Relaxed structures: Al4P2AsSb

One point defect at a time was put into Al4P2AsSb: Al vacancy (next to 1 As and 3 Sb); As-on-Sb antisite; P interstitial. The perfect cell has 72 atoms. Its lattice was held, and the atoms relaxed.

A neutral Al vacancy (next to 1 As and 3 Sb) in Al4P2AsSb (P3m1), 72-atom cell, spin-polarized, relaxed in r2SCAN:
{"group": "R3m", "cell": {"a": 12.052, "c": 39.799}, "sites": [["Al", "3a", 0, 0, 0.0256], ["Al", "3a", 0, 0, 0.3599], ["Al", "3a", 0, 0, 0.533], ["Al", "3a", 0, 0, 0.6929], ["Al", "3a", 0, 0, 0.8669], ["Al", "9b", 0.1052, 0.2105, 0.2818], ["Al", "9b", 0.1089, 0.5545, 0.6144], ["Al", "9b", 0.1099, 0.555, 0.2813], ["Al", "9b", 0.11, 0.22, 0.1053], ["Al", "9b", 0.1107, 0.5554, 0.4376], ["Al", "9b", 0.1111, 0.5555, 0.1043], ["Al", "18c", 0.0004, 0.3336, 0.0266], ["Al", "18c", 0.0033, 0.3255, 0.1994], ["As", "3a", 0, 0, 0.2563], ["As", "3a", 0, 0, 0.5944], ["As", "3a", 0, 0, 0.928], ["As", "18c", 0.0014, 0.3366, 0.9276], ["P", "3a", 0, 0, 0.0852], ["P", "3a", 0, 0, 0.4201], ["P", "3a", 0, 0, 0.7532], ["P", "9b", 0.1104, 0.5552, 0.6743], ["P", "9b", 0.1107, 0.5554, 0.3413], ["P", "9b", 0.1109, 0.5555, 0.0085], ["P", "18c", 0.0004, 0.3329, 0.0868], ["Sb", "9b", 0.0915, 0.183, 0.1724], ["Sb", "9b", 0.1093, 0.5546, 0.1717], ["Sb", "9b", 0.1101, 0.5551, 0.5048]]}

A neutral Al vacancy (next to 1 As and 3 Sb) in Al4P2AsSb (P3m1), 72-atom cell, spin-polarized, relaxed in PBEsol:
{"group": "R3m", "cell": {"a": 12.032, "c": 39.681}, "sites": [["Al", "3a", 0, 0, 0.0255], ["Al", "3a", 0, 0, 0.3599], ["Al", "3a", 0, 0, 0.5331], ["Al", "3a", 0, 0, 0.6929], ["Al", "3a", 0, 0, 0.8669], ["Al", "9b", 0.1044, 0.2087, 0.2817], ["Al", "9b", 0.1086, 0.5543, 0.6143], ["Al", "9b", 0.1098, 0.5549, 0.2814], ["Al", "9b", 0.1099, 0.2198, 0.1056], ["Al", "9b", 0.1106, 0.5553, 0.4374], ["Al", "9b", 0.111, 0.5555, 0.1041], ["Al", "18c", 0.0006, 0.3336, 0.0265], ["Al", "18c", 0.0043, 0.3255, 0.1993], ["As", "3a", 0, 0, 0.2543], ["As", "3a", 0, 0, 0.5946], ["As", "3a", 0, 0, 0.9282], ["As", "18c", 0.0016, 0.3372, 0.9277], ["P", "3a", 0, 0, 0.0853], ["P", "3a", 0, 0, 0.4202], ["P", "3a", 0, 0, 0.7532], ["P", "9b", 0.1105, 0.5552, 0.6744], ["P", "9b", 0.1106, 0.5553, 0.3416], ["P", "9b", 0.111, 0.222, 0.3419], ["P", "18c", 0.0005, 0.3345, 0.7535], ["Sb", "9b", 0.0896, 0.1792, 0.1727], ["Sb", "9b", 0.1091, 0.5546, 0.1716], ["Sb", "9b", 0.1095, 0.5548, 0.5047]]}

A neutral As-on-Sb antisite in Al4P2AsSb (P3m1), 72-atom cell, relaxed in r2SCAN:
{"group": "R3m", "cell": {"a": 12.052, "c": 39.799}, "sites": [["Al", "3a", 0, 0, 0.0594], ["Al", "3a", 0, 0, 0.2194], ["Al", "3a", 0, 0, 0.3927], ["Al", "3a", 0, 0, 0.5491], ["Al", "3a", 0, 0, 0.7261], ["Al", "3a", 0, 0, 0.8823], ["Al", "9b", 0.2104, 0.1052, 0.3084], ["Al", "9b", 0.2212, 0.1106, 0.1383], ["Al", "9b", 0.2217, 0.1108, 0.9768], ["Al", "9b", 0.2217, 0.1108, 0.6435], ["Al", "9b", 0.222, 0.4439, 0.471], ["Al", "9b", 0.2222, 0.4444, 0.1377], ["Al", "18c", 0, 0.3331, 0.5494], ["Al", "18c", 0.001, 0.3339, 0.059], ["As", "3a", 0, 0, 0.283], ["As", "9b", 0.2205, 0.1103, 0.3708], ["As", "9b", 0.2221, 0.111, 0.0386], ["As", "9b", 0.2221, 0.111, 0.7053], ["P", "3a", 0, 0, 0.1194], ["P", "3a", 0, 0, 0.4526], ["P", "3a", 0, 0, 0.786], ["P", "9b", 0.2205, 0.1103, 0.1986], ["P", "9b", 0.2221, 0.4442, 0.531], ["P", "9b", 0.2222, 0.4444, 0.1977], ["P", "18c", 0.0002, 0.3329, 0.1191], ["Sb", "3a", 0, 0, 0.6159], ["Sb", "3a", 0, 0, 0.9491], ["Sb", "18c", 0.0016, 0.3348, 0.9496]]}

A neutral As-on-Sb antisite in Al4P2AsSb (P3m1), 72-atom cell, relaxed in PBEsol:
{"group": "R3m", "cell": {"a": 12.032, "c": 39.681}, "sites": [["Al", "3a", 0, 0, 0.0595], ["Al", "3a", 0, 0, 0.2192], ["Al", "3a", 0, 0, 0.3929], ["Al", "3a", 0, 0, 0.5489], ["Al", "3a", 0, 0, 0.7262], ["Al", "3a", 0, 0, 0.882], ["Al", "9b", 0.2103, 0.1052, 0.3083], ["Al", "9b", 0.2212, 0.1106, 0.1383], ["Al", "9b", 0.2215, 0.1107, 0.9768], ["Al", "9b", 0.2217, 0.1108, 0.6435], ["Al", "9b", 0.2219, 0.4438, 0.4709], ["Al", "9b", 0.2222, 0.4443, 0.1377], ["Al", "18c", 0, 0.3331, 0.5492], ["Al", "18c", 0.0011, 0.3339, 0.0591], ["As", "3a", 0, 0, 0.2828], ["As", "9b", 0.2205, 0.1102, 0.3708], ["As", "9b", 0.2221, 0.111, 0.0387], ["As", "9b", 0.2221, 0.111, 0.7054], ["P", "3a", 0, 0, 0.1195], ["P", "3a", 0, 0, 0.4528], ["P", "3a", 0, 0, 0.7862], ["P", "9b", 0.2205, 0.1103, 0.1987], ["P", "9b", 0.2221, 0.4441, 0.531], ["P", "9b", 0.2222, 0.4443, 0.1978], ["P", "18c", 0.0002, 0.3328, 0.1193], ["Sb", "3a", 0, 0, 0.6156], ["Sb", "3a", 0, 0, 0.9488], ["Sb", "18c", 0.0016, 0.3346, 0.9494]]}

A neutral P interstitial in Al4P2AsSb (P3m1), 72-atom cell, relaxed in r2SCAN:
73
Lattice="6.0261 10.4375 0 6.0261 -10.4375 0 0 -6.9583 -13.2663" pbc="T T T"
Sb 6.026 -16.195 -11.934
Sb 4.049 -11.674 -10.885
Sb 8.003 -11.674 -10.885
Sb 3.932 -4.651 -10.875
Sb 8.121 -4.651 -10.875
Sb 6.026 -1.155 -10.884
Sb 2.073 -8.107 -10.804
Sb 6.026 -8.116 -10.828
Sb 9.979 -8.107 -10.804
P 6.026 -15.116 -9.753
Al 6.026 -5.761 -9.801
Al 4.03 -2.327 -9.782
Al 8.023 -2.327 -9.782
Al 6.026 1.166 -9.793
Al 6.026 -12.826 -9.719
Al 4.067 -9.364 -9.725
Al 7.985 -9.364 -9.725
Al 2.014 -5.808 -9.571
Al 10.038 -5.808 -9.571
As 6.026 -12.749 -7.266
As 4.028 -9.3 -7.277
As 8.024 -9.3 -7.277
As 6.026 -5.786 -7.33
As 4.021 -2.314 -7.324
As 8.031 -2.314 -7.324
As 6.026 1.163 -7.333
As 2.072 -5.827 -7.145
As 9.98 -5.827 -7.145
Al 6.026 -8.101 -6.488
Al 4.053 -4.615 -6.452
Al 7.999 -4.615 -6.452
Al 2.01 -1.18 -6.471
Al 10.042 -1.18 -6.471
Al 6.026 -1.148 -6.493
Al 4.019 2.286 -6.461
Al 8.033 2.286 -6.461
Al 6.026 5.785 -6.458
P 6.026 -8.084 -4.104
P 4.01 -4.591 -4.089
P 8.042 -4.591 -4.089
P 2.014 -1.175 -4.106
P 10.038 -1.175 -4.106
P 6.026 -1.141 -4.101
P 4.052 2.333 -4.101
P 8 2.333 -4.101
P 6.026 5.828 -4.071
Al 2.053 1.152 -3.472
Al 10 1.152 -3.472
Al 6.026 -5.718 -3.429
Al 4.02 4.66 -3.374
Al 8.033 4.66 -3.374
Al 4.026 -2.287 -3.336
Al 8.026 -2.287 -3.336
Al 6.026 1.161 -3.334
Al 6.026 8.144 -3.334
P 6.026 -5.593 -1.071
P 2.062 1.203 -1.131
P 9.991 1.203 -1.131
P 4.002 -2.255 -0.954
P 8.05 -2.255 -0.954
P 4.022 4.678 -0.984
P 8.03 4.678 -0.984
P 6.026 1.19 -0.946
P 6.026 8.183 -0.939
Al 6.026 -7.914 -0.787
Al 3.99 -4.571 -0.276
Al 8.063 -4.571 -0.276
Al 4.003 2.355 -0.285
Al 8.049 2.355 -0.285
Al 6.026 5.847 -0.272
Al 1.997 -1.062 -0.226
Al 6.026 -1.135 -0.227
Al 10.055 -1.062 -0.226

A neutral P interstitial in Al4P2AsSb (P3m1), 72-atom cell, relaxed in PBEsol:
73
Lattice="6.0159 10.4199 0 6.0159 -10.4199 0 0 -6.9466 -13.227" pbc="T T T"
Sb 6.016 -16.22 -11.889
Sb 4.044 -11.659 -10.871
Sb 7.988 -11.659 -10.871
Sb 3.915 -4.636 -10.862
Sb 8.116 -4.636 -10.862
Sb 6.016 -1.152 -10.866
Sb 2.088 -8.102 -10.782
Sb 6.016 -8.087 -10.795
Sb 9.944 -8.102 -10.782
Al 6.016 -5.728 -9.778
Al 4.024 -2.32 -9.754
Al 8.007 -2.32 -9.754
Al 6.016 1.168 -9.776
P 6.016 -15.128 -9.679
Al 6.016 -12.834 -9.725
Al 4.08 -9.366 -9.684
Al 7.952 -9.366 -9.684
Al 2.032 -5.815 -9.537
Al 10 -5.815 -9.537
As 6.016 -12.732 -7.269
As 6.016 -5.776 -7.309
As 4.015 -2.308 -7.3
As 8.017 -2.308 -7.3
As 6.016 1.164 -7.318
As 4.026 -9.289 -7.24
As 8.006 -9.289 -7.24
As 2.083 -5.824 -7.111
As 9.949 -5.824 -7.111
Al 6.016 -8.082 -6.453
Al 6.016 -1.141 -6.473
Al 6.016 5.769 -6.472
Al 4.056 -4.601 -6.421
Al 7.976 -4.601 -6.421
Al 2.001 -1.187 -6.448
Al 10.031 -1.187 -6.448
Al 4.013 2.273 -6.433
Al 8.019 2.273 -6.433
P 6.016 -8.066 -4.069
P 4.004 -4.579 -4.063
P 8.027 -4.579 -4.063
P 2.008 -1.177 -4.086
P 10.024 -1.177 -4.086
P 6.016 -1.138 -4.085
P 4.047 2.328 -4.076
P 7.985 2.328 -4.076
P 6.016 5.821 -4.076
Al 2.046 1.148 -3.465
Al 9.986 1.148 -3.465
Al 6.016 -5.707 -3.412
Al 4.017 4.655 -3.379
Al 8.015 4.655 -3.379
Al 4.021 -2.279 -3.325
Al 8.011 -2.279 -3.325
Al 6.016 1.156 -3.319
Al 6.016 8.125 -3.325
P 6.016 -5.564 -1.056
P 2.046 1.211 -1.12
P 9.986 1.211 -1.12
P 4.017 4.676 -0.991
P 8.015 4.676 -0.991
P 3.99 -2.236 -0.947
P 8.042 -2.236 -0.947
P 6.016 1.19 -0.937
P 6.016 8.175 -0.932
Al 6.016 -7.887 -0.77
Al 3.974 -4.549 -0.292
Al 8.058 -4.549 -0.292
Al 3.994 2.358 -0.301
Al 8.038 2.358 -0.301
Al 6.016 5.841 -0.288
Al 6.016 -1.131 -0.229
Al 1.987 -1.045 -0.229
Al 10.045 -1.045 -0.229
